Relaxed structures: MnHfAs2

In MnHfAs2, one As atom in 16 (next to 3 Hf and 3 Mn) was replaced by Si, P or Sb. All runs used one cell of 32 atoms, in which the atoms and the lattice relaxed.

Si substituting for As (next to 3 Hf and 3 Mn) in MnHfAs2 (P-3m1), 1 in 16, spin-polarized, relaxed in r2SCAN:
{"group": "P3m1", "cell": {"a": 7.509, "c": 12.39}, "sites": [["As", "1b", "1/3", "2/3", 0.2587], ["As", "1c", "2/3", "1/3", 0.5039], ["As", "1c", "2/3", "1/3", 0.9974], ["As", "3d", 0.001, 0.5005, 0.7402], ["As", "3d", 0.1651, 0.3301, 0.5024], ["As", "3d", 0.1667, 0.3334, 0.9995], ["As", "3d", 0.3336, 0.1668, 0.2582], ["Hf", "1a", 0, 0, 0.1267], ["Hf", "1b", "1/3", "2/3", 0.8721], ["Hf", "3d", 0.3292, 0.1646, 0.8712], ["Hf", "3d", 0.5001, 0.0003, 0.1264], ["Mn", "1a", 0, 0, 0.3803], ["Mn", "1b", "1/3", "2/3", 0.6182], ["Mn", "3d", 0.3299, 0.1649, 0.6218], ["Mn", "3d", 0.5005, 0.0009, 0.3824], ["Si", "1a", 0, 0, 0.7369]]}

Si substituting for As (next to 3 Hf and 3 Mn) in MnHfAs2 (P-3m1), 1 in 16, spin-polarized, relaxed in PBEsol:
{"group": "P3m1", "cell": {"a": 7.342, "c": 11.829}, "sites": [["As", "1b", "1/3", "2/3", 0.2725], ["As", "1c", "2/3", "1/3", 0.4964], ["As", "1c", "2/3", "1/3", 0.996], ["As", "3d", 0.0011, 0.5005, 0.7261], ["As", "3d", 0.161, 0.322, 0.5043], ["As", "3d", 0.167, 0.334, 0.0001], ["As", "3d", 0.3342, 0.1671, 0.2745], ["Hf", "1a", 0, 0, 0.1311], ["Hf", "1b", "1/3", "2/3", 0.8673], ["Hf", "3d", 0.3284, 0.1642, 0.8669], ["Hf", "3d", 0.5012, 0.0024, 0.132], ["Mn", "1a", 0, 0, 0.3853], ["Mn", "1b", "1/3", "2/3", 0.606], ["Mn", "3d", 0.007, 0.5035, 0.3923], ["Mn", "3d", 0.3391, 0.1696, 0.6134], ["Si", "1a", 0, 0, 0.7171]]}

P substituting for As (next to 3 Hf and 3 Mn) in MnHfAs2 (P-3m1), 1 in 16, spin-polarized, relaxed in r2SCAN:
{"group": "P3m1", "cell": {"a": 7.496, "c": 12.409}, "sites": [["As", "1b", "1/3", "2/3", 0.2585], ["As", "1c", "2/3", "1/3", 0.5033], ["As", "1c", "2/3", "1/3", 0.9973], ["As", "3d", 0.0005, 0.5003, 0.7406], ["As", "3d", 0.1664, 0.3329, 0.4998], ["As", "3d", 0.1668, 0.3336, 0.9998], ["As", "3d", 0.3337, 0.1669, 0.2585], ["Hf", "1a", 0, 0, 0.1262], ["Hf", "1b", "1/3", "2/3", 0.873], ["Hf", "3d", 0.3272, 0.1636, 0.8714], ["Hf", "3d", 0.5003, 0.0007, 0.126], ["Mn", "1a", 0, 0, 0.3801], ["Mn", "1b", "1/3", "2/3", 0.6189], ["Mn", "3d", 0.3241, 0.1621, 0.6217], ["Mn", "3d", 0.5011, 0.0022, 0.3814], ["P", "1a", 0, 0, 0.745]]}

P substituting for As (next to 3 Hf and 3 Mn) in MnHfAs2 (P-3m1), 1 in 16, spin-polarized, relaxed in PBEsol:
{"group": "P3m1", "cell": {"a": 7.331, "c": 11.889}, "sites": [["As", "1b", "1/3", "2/3", 0.2726], ["As", "1c", "2/3", "1/3", 0.509], ["As", "1c", "2/3", "1/3", 0.9966], ["As", "3d", 0.0002, 0.5001, 0.7254], ["As", "3d", 0.1665, 0.333, 0.9996], ["As", "3d", 0.169, 0.338, 0.4987], ["As", "3d", 0.3336, 0.1668, 0.2727], ["Hf", "1a", 0, 0, 0.1319], ["Hf", "1b", "1/3", "2/3", 0.8682], ["Hf", "3d", 0.3277, 0.1639, 0.8656], ["Hf", "3d", 0.5003, 0.0006, 0.1308], ["Mn", "1a", 0, 0, 0.3905], ["Mn", "1b", "1/3", "2/3", 0.6129], ["Mn", "3d", 0.3125, 0.1563, 0.6149], ["Mn", "3d", 0.5023, 0.0046, 0.388], ["P", "1a", 0, 0, 0.7311]]}

Sb substituting for As (next to 3 Hf and 3 Mn) in MnHfAs2 (P-3m1), 1 in 16, spin-polarized, relaxed in r2SCAN:
{"group": "P3m1", "cell": {"a": 7.559, "c": 12.451}, "sites": [["As", "1b", "1/3", "2/3", 0.2582], ["As", "1c", "2/3", "1/3", 0.0054], ["As", "1c", "2/3", "1/3", 0.4933], ["As", "3d", 0.1664, 0.3328, 0.0003], ["As", "3d", 0.1669, 0.3338, 0.5007], ["As", "3d", 0.3326, 0.1663, 0.2578], ["As", "3d", 0.5005, 0.001, 0.7437], ["Hf", "1a", 0, 0, 0.1267], ["Hf", "1b", "1/3", "2/3", 0.8745], ["Hf", "3d", 0.0017, 0.5009, 0.1268], ["Hf", "3d", 0.3437, 0.1718, 0.8779], ["Mn", "1a", 0, 0, 0.3812], ["Mn", "1b", "1/3", "2/3", 0.6203], ["Mn", "3d", 0.0041, 0.5021, 0.3794], ["Mn", "3d", 0.3511, 0.1756, 0.6156], ["Sb", "1a", 0, 0, 0.7334]]}

Sb substituting for As (next to 3 Hf and 3 Mn) in MnHfAs2 (P-3m1), 1 in 16, spin-polarized, relaxed in PBEsol:
{"group": "P3m1", "cell": {"a": 7.376, "c": 11.895}, "sites": [["As", "1b", "1/3", "2/3", 0.2734], ["As", "1c", "2/3", "1/3", 0.0047], ["As", "1c", "2/3", "1/3", 0.4825], ["As", "3d", 0.1607, 0.3214, 0.5046], ["As", "3d", 0.1673, 0.3345, 0.0005], ["As", "3d", 0.3325, 0.1663, 0.2732], ["As", "3d", 0.5009, 0.0018, 0.729], ["Hf", "1a", 0, 0, 0.1306], ["Hf", "1b", "1/3", "2/3", 0.8676], ["Hf", "3d", 0.0007, 0.5003, 0.1331], ["Hf", "3d", 0.3404, 0.1702, 0.8728], ["Mn", "1a", 0, 0, 0.3841], ["Mn", "1b", "1/3", "2/3", 0.6083], ["Mn", "3d", 0.0095, 0.5048, 0.3909], ["Mn", "3d", 0.3684, 0.1842, 0.6075], ["Sb", "1a", 0, 0, 0.7139]]}
